GeCd3Zn2O6 (P3m1)

GeCd3Zn2O6 was modelled from MgCd3Zn2O6 (P3m1; itself made from ZnO by substitution) by rearranging the Mg and Zn atoms into a pattern of space group P3m1, then replacing Mg by Ge.

The geometry is from PBE (VASP, 520 eV cutoff) under symmetry constraints. Values from the machine-learned potential MACE-MPA-0 follow a separate relaxation.

Computing times, on virtual CPUs of a shared server
Method | k-points | One run
PBE (VASP) | 11×11×1 | 1.7 min on 12 CPUs
MACE-MPA-0 | n/a | under 1 s on 1 CPU
One run is the wall time to compute the 24-atom cell from scratch, at fixed geometry with those k-points, plus any analysis of its bands, orbitals and charges, which differs between methods.

A machine-learned potential finds that this structure, once disturbed, distorts and gains at least 32 meV per atom. The density of states is a broadened average over interpolated bands, and can be 20% or more from the value at the Fermi level itself.

The crystal is trigonal (P3m1). Its primitive cell in POSCAR format:
GeCd3Zn2O6
1.0
1.7809 3.0846 0
1.7809 -3.0846 0
0 0 -32.8276
O Ge Zn Cd
12 2 4 6
Direct
0.6667 0.3333 0.1699
0.6667 0.3333 0.6546
0.3333 0.6667 0.0599
0.3333 0.6667 0.562
0.6667 0.3333 0.2994
0.6667 0.3333 0.8044
0.3333 0.6667 0.2235
0.3333 0.6667 0.7298
0.6667 0.3333 0.4862
0.6667 0.3333 0.9941
0.3333 0.6667 0.3925
0.3333 0.6667 0.8962
0.3333 0.6667 0.1656
0.3333 0.6667 0.002
0.3333 0.6667 0.6691
0.3333 0.6667 0.5017
0.6667 0.3333 0.2404
0.6667 0.3333 0.7435
0.6667 0.3333 0.0906
0.6667 0.3333 0.5856
0.6667 0.3333 0.418
0.6667 0.3333 0.9192
0.3333 0.6667 0.3255
0.3333 0.6667 0.8268

Method | Formation energy (eV/atom) | Volume per atom (Å³) | Density of states within 0.4 eV of E_F (states/eV per atom)
PBE | −1.087 | 15.03 | 0.07
MACE-MPA-0 | −1.243 | 14.87 | n/a

It has no band gap in PBE.

At 0 K, MACE-MPA-0 finds it unstable, with imaginary vibration at the zone centre (down to 30i cm⁻¹).